Relaxed structures: In3Se2S

In a sheet of In3Se2S, every In atom was replaced by Al or Ga. Each began in the structure of In3Se2S, and the atoms and the in-plane lattice relaxed within its symmetry.

A sheet of In3Se2S, relaxed in PBE (VASP):
12
Lattice="10.6485 0.0011 0 -0.763 3.9571 0 0 0 18.458" pbc="T T F"
Se 2.325 0.448 6.495
Se 9.098 1.754 6.506
S 5.339 3.082 6.717
In 0.016 0.003 7.786
In 6.825 1.316 7.845
In 3.075 2.645 7.818
In 0.043 0.008 10.611
In 3.022 2.635 10.642
In 6.849 1.321 10.672
S 2.287 0.441 11.757
Se 9.173 1.769 11.93
Se 5.301 3.074 11.971

A sheet of Al3Se2S, relaxed in PBE (VASP):
12
Lattice="9.8019 -0.0002 0 -0.7028 3.6449 0 0 0 18.0293" pbc="T T F"
Se 2.148 0.414 6.501
Se 8.37 1.614 6.522
S 4.913 2.837 6.725
Al 0.02 0.004 7.691
Al 6.266 1.208 7.739
Al 2.842 2.438 7.715
Al 0.057 0.011 10.281
Al 6.298 1.214 10.33
Al 2.768 2.424 10.304
S 2.108 0.406 11.309
Se 8.447 1.629 11.48
Se 4.872 2.83 11.523

A sheet of Ga3Se2S, relaxed in PBE (VASP):
12
Lattice="9.9135 0.0009 0 -0.7104 3.6844 0 0 0 17.8777" pbc="T T F"
Se 2.168 0.418 6.478
Se 8.467 1.633 6.495
S 4.967 2.868 6.689
Ga 0.016 0.003 7.675
Ga 6.345 1.223 7.728
Ga 2.87 2.464 7.697
Ga 0.052 0.01 10.144
Ga 6.373 1.229 10.199
Ga 2.807 2.452 10.164
S 2.13 0.411 11.193
Se 8.544 1.647 11.356
Se 4.931 2.861 11.397
